Crystal record: Sn2SiGeS8 (C2)

This crystal was modelled from SiO2 (P41212) by replacing 75% of the Si by Ge in an ordered pattern, then replacing O by S, then replacing 66.7% of the Ge by Sn in an ordered pattern.

Structure relaxed by PBE in the program GPAW. Also run on that structure: the hybrid HSE06@PBE (GPAW). Relaxed separately: the machine-learned potential PET-OMat-S.

Computing times, on virtual CPUs of a shared server
Method | k-points | One run
PBE (GPAW) | 4×4×3 | 2.9 min on 2 CPUs
r2SCAN+rVV10 (VASP) | 4×4×3 | not given
HSE06@PBE (GPAW) | 2×2×2 | 95 s on 2 CPUs
PET-OMat-S | n/a | under 1 s on 1 CPU
One run is the wall time to compute the 12-atom cell from scratch, at fixed geometry with those k-points, plus any analysis of its bands, orbitals and charges, which differs between methods.

The formation energy's elemental references include the S8 molecule.

Property | PBE | HSE06@PBE | PET-OMat-S
Band gap (eV) | 1.65 | 2.66 | n/a
Formation energy (eV/atom) | −0.368 | n/a | −0.374
Volume per atom (Å³) | 26.91 | n/a | 27.00
Bulk modulus (GPa) | n/a | n/a | 15

In PBE the gap is direct; the valence edge is mainly S p; the conduction edge is mainly S p and Sn s. PBEsol in the program VASP disagrees on the volume per atom, giving 24.51 Å³.

At 0 K, PET-OMat-S finds no imaginary vibration in a supercell of 48 atoms. Its PBE energy of mixing from SiGe3S8 and Sn3SiS8 in the C2 structure is −7 meV/atom.

The crystal is monoclinic (C2). Its primitive cell in fractional coordinates:
a, b, c = 6.128, 6.128, 8.6 Å; α, β, γ = 89.88°, 89.88°, 89.23°
S 0.2226 0.801 0.7293
S 0.7721 0.2034 0.218
S 0.199 0.7774 0.2707
S 0.726 0.6806 0.0075
S 0.7966 0.2279 0.782
S 0.696 0.7254 0.4976
S 0.3194 0.274 0.9925
S 0.2746 0.304 0.5024
Ge 0.3314 0.6686 0.5
Sn 0.174 0.1788 0.246
Sn 0.8212 0.826 0.754
Si 0.667 0.333 0